Relaxed structures: MoGe2

A uniaxial stress strained MoGe2 along [100]. Positive strain is tensile. The atoms and the rest of the lattice relaxed, so that the only stress is the imposed one.

MoGe2 (Pnma), +1.2% uniaxial strain along [100], relaxed in PBEsol (GPAW):
{"group": "Pnma", "cell": {"a": 6.399, "b": 3.422, "c": 8.533}, "sites": [["Ge", "4c", 0.0605, 0.75, 0.6324], ["Ge", "4c", 0.1356, 0.75, 0.0418], ["Mo", "4c", 0.2491, 0.25, 0.8292]]}

MoGe2 (Pnma), +2.4% uniaxial strain along [100], relaxed in PBEsol (GPAW):
{"group": "Pnma", "cell": {"a": 6.475, "b": 3.409, "c": 8.518}, "sites": [["Ge", "4c", 0.0597, 0.75, 0.6324], ["Ge", "4c", 0.1351, 0.75, 0.0424], ["Mo", "4c", 0.2491, 0.25, 0.8298]]}

MoGe2 (Pnma), +3.6% uniaxial strain along [100], relaxed in PBEsol (GPAW):
{"group": "Pnma", "cell": {"a": 6.55, "b": 3.396, "c": 8.503}, "sites": [["Ge", "4c", 0.059, 0.75, 0.6324], ["Ge", "4c", 0.1345, 0.75, 0.043], ["Mo", "4c", 0.2492, 0.25, 0.8304]]}

MoGe2 (Pnma), +3.6% uniaxial strain along [100], other dimensions held, relaxed in PBEsol (GPAW):
{"group": "Pnma", "cell": {"a": 6.55, "b": 3.434, "c": 8.55}, "sites": [["Ge", "4c", 0.0593, 0.75, 0.6326], ["Ge", "4c", 0.1349, 0.75, 0.0423], ["Mo", "4c", 0.2493, 0.25, 0.8301]]}
